Relaxed structures: InGaWO6

In InGaWO6, one Ga atom in 4 was replaced by Al, Zn or Hg. All runs used one cell of 36 atoms, in which the atoms and the lattice relaxed.

InGaWO6 (P-421m), relaxed in r2SCAN+rVV10:
{"group": "P-42_1m", "cell": {"a": 4.675, "c": 9.243}, "sites": [["Ga", "2c", 0, 0.5, 0.4175], ["In", "2c", 0, 0.5, 0.0891], ["O", "4e", 0.1863, 0.6863, 0.8952], ["O", "4e", 0.1979, 0.6979, 0.5856], ["O", "4e", 0.2084, 0.7084, 0.2691], ["W", "2c", 0, 0.5, 0.7349]]}

Al substituting for Ga in InGaWO6 (P-421m), 1 in 4, relaxed in r2SCAN:
36
Lattice="4.6728 4.6728 0 -4.678 4.678 0 0.0026 -4.6754 9.2328" pbc="T T T"
In -0.001 2.338 0.815
In -0.004 7.013 0.855
O -1.471 3.808 0.977
O 3.205 3.804 0.968
O -3.209 5.546 0.977
O 1.465 5.544 0.968
O -0.974 1.365 2.484
O -3.714 3.303 2.546
O 0.971 3.31 2.484
W -2.34 4.677 2.46
W 2.335 4.674 2.466
O -0.967 6.05 2.546
O 1.409 0.927 3.832
O -1.412 3.748 3.832
O 3.281 3.728 3.811
O 1.389 5.62 3.811
Ga -0.001 2.338 3.856
Al -0.004 7.013 3.858
O 0.901 -1.438 5.349
O 3.775 1.436 5.349
Ga -2.338 0.001 5.373
Ga 2.338 -0.001 5.372
O -0.928 1.411 5.409
O 0.925 3.264 5.409
O -1.363 -0.974 6.744
O -3.313 0.976 6.744
O 1.365 0.972 6.739
O -1.367 3.704 6.739
W 0.001 -2.338 6.762
W -0.001 2.338 6.791
O -0.87 -3.209 8.247
O 0.872 -1.467 8.247
O -0.87 1.469 8.272
O 0.867 3.206 8.272
In -2.338 0.001 8.409
In 2.338 -0.001 8.414

Al substituting for Ga in InGaWO6 (P-421m), 1 in 4, relaxed in PBEsol:
36
Lattice="4.6785 4.6785 0 -4.6837 4.6837 0 0.0026 -4.6811 9.2279" pbc="T T T"
In -0.001 2.341 0.816
In -0.004 7.022 0.858
O -1.474 3.813 0.976
O 3.208 3.81 0.967
O 1.468 5.549 0.967
O -3.212 5.551 0.976
O -0.976 1.366 2.482
O -3.717 3.308 2.545
O 0.973 3.315 2.482
W -2.343 4.682 2.458
W 2.338 4.68 2.464
O -0.969 6.057 2.545
O 1.408 0.931 3.825
O -1.41 3.75 3.825
O 3.29 3.728 3.803
O 1.386 5.631 3.803
Ga -0.001 2.341 3.854
Al -0.004 7.022 3.856
O 0.904 -1.438 5.349
O 3.777 1.435 5.349
Ga -2.341 0.001 5.369
Ga 2.341 -0.001 5.37
O -0.932 1.41 5.412
O 0.929 3.271 5.412
O -1.364 -0.975 6.74
O -3.317 0.978 6.74
O 1.366 0.973 6.737
O -1.369 3.708 6.737
W 0.001 -2.341 6.76
W -0.001 2.341 6.789
O -0.87 -3.212 8.243
O 0.872 -1.469 8.243
O -0.87 1.472 8.269
O 0.867 3.209 8.269
In -2.341 0.001 8.402
In 2.341 -0.001 8.408

Al substituting for Ga in InGaWO6 (P-421m), 1 in 4, relaxed in r2SCAN+rVV10:
36
Lattice="4.6583 4.6583 0 -4.6636 4.6636 0 0.0027 -4.6609 9.2208" pbc="T T T"
In -0.001 2.33 0.813
In -0.004 6.991 0.853
O -1.466 3.795 0.974
O 3.196 3.791 0.966
O -3.2 5.53 0.974
O 1.46 5.528 0.966
O -0.97 1.361 2.481
O -3.703 3.293 2.543
O 0.968 3.299 2.481
W -2.333 4.662 2.457
W 2.328 4.66 2.463
O -0.964 6.032 2.543
O 1.402 0.927 3.829
O -1.405 3.734 3.829
O 3.273 3.714 3.808
O 1.382 5.605 3.808
Ga -0.001 2.33 3.853
Al -0.004 6.991 3.855
O 0.901 -1.431 5.341
O 3.76 1.428 5.341
Ga -2.33 0.001 5.363
Ga 2.33 -0.001 5.363
O -0.927 1.405 5.401
O 0.924 3.256 5.401
O -1.359 -0.97 6.735
O -3.302 0.972 6.735
O 1.361 0.968 6.73
O -1.364 3.693 6.73
W 0.001 -2.33 6.753
W -0.001 2.33 6.783
O -0.868 -3.2 8.238
O 0.871 -1.461 8.238
O -0.868 1.464 8.263
O 0.865 3.197 8.263
In -2.33 0.001 8.399
In 2.33 -0.001 8.404

Al substituting for Ga in InGaWO6 (P-421m), 1 in 4, relaxed in HSE06:
36
Lattice="4.6717 4.6717 0 -4.6764 4.6764 0 0.0023 -4.6741 9.2067" pbc="T T T"
In -0.001 2.337 0.811
In -0.004 7.011 0.853
O -1.472 3.808 0.978
O 3.203 3.805 0.968
O -3.206 5.542 0.978
O 1.467 5.541 0.968
O -0.977 1.361 2.473
O -3.71 3.305 2.535
O 0.974 3.313 2.473
W -2.339 4.675 2.452
W 2.335 4.673 2.456
O -0.969 6.045 2.535
O 1.413 0.922 3.815
Ga -0.001 2.337 3.842
O 3.275 3.732 3.794
O -1.416 3.752 3.815
O 1.394 5.613 3.794
Al -0.004 7.011 3.844
O 0.895 -1.443 5.339
O 3.779 1.44 5.339
Ga -2.337 0.001 5.362
Ga 2.337 -0.001 5.361
O -0.923 1.416 5.401
O 0.92 3.258 5.401
W 0.001 -2.337 6.745
O -1.359 -0.976 6.729
O -3.315 0.979 6.729
O 1.362 0.974 6.724
O -1.364 3.7 6.724
W -0.001 2.337 6.775
O -0.868 -3.207 8.219
O 0.871 -1.467 8.219
O -0.868 1.47 8.245
O 0.866 3.204 8.245
In -2.337 0.001 8.386
In 2.337 -0.001 8.391

Zn substituting for Ga in InGaWO6 (P-421m), 1 in 4, spin-polarized, relaxed in r2SCAN:
36
Lattice="4.7118 4.7118 0 -4.7112 4.7112 0 -0.0003 -4.7115 9.268" pbc="T T T"
In 0 2.356 0.813
In 0 7.067 0.833
O -1.475 3.831 0.955
O 3.237 3.831 0.976
O -3.236 5.591 0.955
O 1.475 5.592 0.976
O -3.696 3.371 2.424
W -2.355 4.711 2.432
O -1.015 6.052 2.424
O -0.978 1.377 2.488
O 0.979 3.334 2.488
W 2.356 4.712 2.467
O 1.429 0.927 3.841
O -1.428 3.784 3.841
O 3.261 3.807 3.841
O 1.451 5.617 3.841
Ga 0 2.356 3.861
Zn 0 7.067 3.858
Ga -2.356 0 5.394
Ga 2.356 0 5.401
O -0.924 1.431 5.428
O 0.925 3.28 5.428
O 0.967 -1.389 5.527
O 3.745 1.389 5.527
W 0 -2.356 6.792
O -1.378 -0.978 6.77
O -3.333 0.977 6.77
O 1.365 0.991 6.783
W 0 2.356 6.825
O -1.365 3.721 6.783
O -0.874 -3.229 8.309
O 0.874 -1.482 8.309
O -0.878 1.478 8.285
O 0.878 3.234 8.285
In -2.356 0 8.438
In 2.356 0 8.453

Zn substituting for Ga in InGaWO6 (P-421m), 1 in 4, spin-polarized, relaxed in PBEsol:
36
Lattice="4.7169 4.7169 0 -4.7159 4.7159 0 -0.0005 -4.7164 9.261" pbc="T T T"
In 0 2.358 0.814
In 0.001 7.075 0.837
O -1.478 3.836 0.953
O 3.239 3.836 0.974
O -3.238 5.596 0.953
O 1.478 5.597 0.974
O -3.701 3.373 2.426
W -2.358 4.716 2.43
O -1.015 6.059 2.426
O -0.98 1.378 2.485
O 0.98 3.338 2.485
W 2.359 4.717 2.466
O 1.426 0.932 3.832
O -1.426 3.784 3.832
O 3.27 3.805 3.833
O 1.447 5.628 3.833
Ga 0 2.358 3.858
Zn 0.001 7.075 3.859
Ga -2.358 0 5.387
Ga 2.358 0 5.395
O -0.928 1.429 5.429
O 0.929 3.287 5.429
O 0.971 -1.387 5.525
O 3.745 1.387 5.525
W 0 -2.358 6.786
O -1.379 -0.98 6.764
O -3.338 0.979 6.764
O 1.366 0.992 6.779
W 0 2.358 6.821
O -1.366 3.724 6.779
O -0.873 -3.231 8.302
O 0.873 -1.485 8.302
O -0.878 1.48 8.281
O 0.879 3.237 8.281
In -2.358 0 8.43
In 2.358 0 8.445

Zn substituting for Ga in InGaWO6 (P-421m), 1 in 4, spin-polarized, relaxed in r2SCAN+rVV10:
36
Lattice="4.696 4.696 0 -4.6941 4.6941 0 -0.0009 -4.6951 9.2551" pbc="T T T"
In 0 2.348 0.812
In 0.001 7.043 0.83
O -1.469 3.817 0.954
O 3.227 3.817 0.972
O -3.224 5.572 0.954
O 1.47 5.574 0.972
O -3.686 3.355 2.425
W -2.347 4.695 2.433
O -1.007 6.034 2.425
O -0.975 1.372 2.485
O 0.976 3.323 2.485
W 2.348 4.696 2.461
O 1.421 0.927 3.838
O -1.42 3.768 3.838
O 3.254 3.79 3.839
O 1.443 5.601 3.839
Ga 0 2.348 3.857
Zn 0.001 7.043 3.855
Ga -2.348 0 5.387
Ga 2.348 0 5.391
O -0.924 1.423 5.419
O 0.925 3.272 5.419
O 0.964 -1.383 5.513
O 3.731 1.384 5.513
W 0 -2.348 6.782
O -1.374 -0.974 6.761
O -3.321 0.973 6.761
O 1.362 0.986 6.772
W 0 2.348 6.815
O -1.361 3.709 6.772
O -0.873 -3.22 8.298
O 0.872 -1.475 8.298
O -0.876 1.472 8.276
O 0.876 3.224 8.276
In -2.348 0 8.428
In 2.348 0 8.44

Hg substituting for Ga in InGaWO6 (P-421m), 1 in 4, relaxed in r2SCAN:
36
Lattice="4.7394 4.7394 0 -4.7314 4.7314 0 -0.004 -4.7354 9.3722" pbc="T T T"
In 0.006 7.103 0.723
In 0.002 2.368 0.861
O -1.473 3.843 0.953
O 3.26 3.849 0.996
O -3.255 5.624 0.953
O 1.484 5.626 0.996
O -3.692 3.405 2.265
O -1.035 6.062 2.265
W -2.364 4.733 2.437
W 2.372 4.737 2.411
O -0.992 1.374 2.517
O 0.996 3.361 2.517
O 1.457 0.913 3.864
Ga 0.002 2.368 3.895
O -1.453 3.822 3.864
O 3.219 3.89 3.924
O 1.524 5.585 3.924
Hg 0.006 7.103 3.917
Ga -2.368 -0.002 5.502
Ga 2.368 0.002 5.482
O -0.917 1.449 5.484
O 0.921 3.286 5.484
O 1.006 -1.36 5.734
O 3.73 1.364 5.734
O -1.38 -0.989 6.871
O -3.355 0.985 6.871
O 1.369 1.001 6.883
W 0.002 2.368 6.864
O -1.365 3.735 6.883
W -0.002 -2.368 6.961
O -0.886 1.479 8.345
O 0.89 3.256 8.345
O -0.881 -3.246 8.46
O 0.877 -1.489 8.46
In -2.368 -0.002 8.54
In 2.368 0.002 8.515

Hg substituting for Ga in InGaWO6 (P-421m), 1 in 4, relaxed in PBEsol:
36
Lattice="4.745 4.745 0 -4.7362 4.7362 0 -0.0044 -4.7406 9.3607" pbc="T T T"
In 0.007 7.111 0.727
In 0.002 2.37 0.861
O -1.477 3.849 0.952
O 3.265 3.853 0.992
O -3.255 5.628 0.952
O 1.485 5.633 0.992
O -3.699 3.405 2.275
O -1.033 6.072 2.275
W -2.366 4.738 2.435
W 2.375 4.743 2.411
O -0.992 1.376 2.51
O 0.996 3.365 2.51
O 1.455 0.918 3.854
Ga 0.002 2.37 3.888
O -1.45 3.823 3.854
O 3.225 3.892 3.914
O 1.524 5.593 3.914
Hg 0.007 7.111 3.917
Ga -2.37 -0.002 5.494
Ga 2.37 0.002 5.472
O -0.921 1.448 5.482
O 0.925 3.293 5.482
O 1.009 -1.36 5.725
O 3.732 1.364 5.725
O -1.381 -0.992 6.863
O -3.36 0.987 6.863
O 1.372 1.001 6.874
W 0.002 2.37 6.856
O -1.367 3.74 6.874
W -0.002 -2.37 6.95
O -0.887 1.482 8.334
O 0.891 3.259 8.334
O -0.88 -3.248 8.447
O 0.876 -1.492 8.447
In -2.37 -0.002 8.528
In 2.37 0.002 8.505

Hg substituting for Ga in InGaWO6 (P-421m), 1 in 4, relaxed in r2SCAN+rVV10:
36
Lattice="4.7232 4.7232 0 -4.7138 4.7138 0 -0.0047 -4.7185 9.3614" pbc="T T T"
In 0.007 7.078 0.719
In 0.002 2.359 0.86
O -1.466 3.827 0.951
O 3.25 3.835 0.992
O -3.243 5.605 0.951
O 1.478 5.606 0.992
O -3.68 3.391 2.262
O -1.029 6.042 2.262
W -2.355 4.716 2.436
W 2.364 4.721 2.406
O -0.988 1.369 2.516
O 0.993 3.35 2.516
O 1.448 0.913 3.862
Ga 0.002 2.359 3.894
O -1.444 3.805 3.862
O 3.212 3.873 3.921
O 1.516 5.569 3.921
Hg 0.007 7.078 3.914
Ga -2.359 -0.002 5.495
Ga 2.359 0.002 5.474
O -0.916 1.44 5.475
O 0.921 3.278 5.475
O 1.004 -1.353 5.726
O 3.714 1.357 5.726
O -1.376 -0.985 6.863
O -3.342 0.981 6.863
O 1.365 0.997 6.875
W 0.002 2.359 6.854
O -1.36 3.722 6.875
W -0.002 -2.359 6.953
O -0.884 1.473 8.336
O 0.889 3.246 8.336
O -0.879 -3.236 8.452
O 0.875 -1.482 8.452
In -2.359 -0.002 8.533
In 2.359 0.002 8.504

Hg substituting for Ga in InGaWO6 (P-421m), 1 in 4, relaxed in HSE06:
36
Lattice="4.7342 4.7342 0 -4.7255 4.7255 0 -0.0044 -4.7299 9.3543" pbc="T T T"
In 0.007 7.095 0.722
In 0.002 2.365 0.855
O -1.471 3.838 0.956
O 3.255 3.846 1
O -3.25 5.617 0.956
O 1.484 5.618 1
O -3.687 3.402 2.264
O -1.034 6.054 2.264
W -2.361 4.728 2.425
W 2.369 4.732 2.391
O -0.996 1.366 2.51
O 1.001 3.364 2.51
O 1.459 0.908 3.849
O -1.455 3.822 3.849
Ga 0.002 2.365 3.888
O 3.214 3.887 3.914
O 1.524 5.577 3.914
Hg 0.007 7.095 3.904
Ga -2.365 -0.002 5.499
Ga 2.365 0.002 5.468
O -0.911 1.452 5.482
O 0.915 3.278 5.482
O 0.997 -1.366 5.726
O 3.733 1.37 5.726
W -0.002 -2.365 6.946
O -1.377 -0.99 6.865
O -3.353 0.986 6.865
O 1.364 1.003 6.87
W 0.002 2.365 6.853
O -1.36 3.727 6.87
O -0.882 1.48 8.331
O 0.887 3.25 8.331
O -0.879 -3.242 8.441
O 0.875 -1.488 8.441
In -2.365 -0.002 8.526
In 2.365 0.002 8.485
